Tetragonal CdZnGa6 from first principles

This crystal was modelled from MgZnGa6 (P4/mmm) by replacing Mg by Cd.

Structure relaxed by r2SCAN in a DFT program. Relaxed separately: the hybrid HSE06, PBEsol and the machine-learned potential PET-OMat-S.

Computing times, on virtual CPUs of a shared Intel Xeon server
Method | k-points | One run
r2SCAN | 10×10×5 | 1.9 min on 1 CPU
PBEsol | 10×10×5 | 74 s on 1 CPU
r2SCAN+D3(BJ) | 10×10×5 | 3.4 min on 2 CPUs
HSE06 | 8×8×4 | 1.7 min on 6 CPUs
PET-OMat-S | n/a | under 1 s on 1 CPU
One run is the wall time to compute the 8-atom cell from scratch, at fixed geometry with those k-points, plus any analysis of its bands, orbitals and charges, which differs between methods.

A machine-learned potential finds that this structure, once disturbed, distorts and gains at least 9 meV per atom. HSE06 tends to make a metal's bands too wide and its moments too large, so a GGA is often nearer to measurement. The density of states is a broadened average over interpolated bands, and can be 20% or more from the value at the Fermi level itself.

{"space_group": "P4/mmm (No. 123)", "abc_angstrom": [4.167, 4.167, 8.311], "angles": [90, 90, 90], "sites": [["Cd", "1a", 0, 0, 0], ["Zn", "1b", 0, 0, 0.5], ["Ga", "1c", 0.5, 0.5, 0], ["Ga", "1d", 0.5, 0.5, 0.5], ["Ga", "4i", 0, 0.5, 0.264]]}

Property | r2SCAN | HSE06 | PBEsol | PET-OMat-S
Formation energy (eV/atom) | 0.143 | 0.078 | 0.053 | 0.044
Volume per atom (Å³) | 18.04 | 18.57 | 17.81 | 19.25
Bulk modulus (GPa) | n/a | n/a | 62 | n/a
Density of states at E_F (states/eV per atom) | 0.34 | 0.33 | 0.36 | n/a
Highest phonon at Γ (cm⁻¹) | 151 | 152 | 155 | 139

It has no band gap in r2SCAN, and the states at the Fermi level are mainly Ga p and Ga s. It has none in HSE06 either.

At 0 K, r2SCAN finds a vibration that is very soft or unstable, though HSE06 finds no imaginary vibration at the zone centre. In r2SCAN it is unstable against its elements.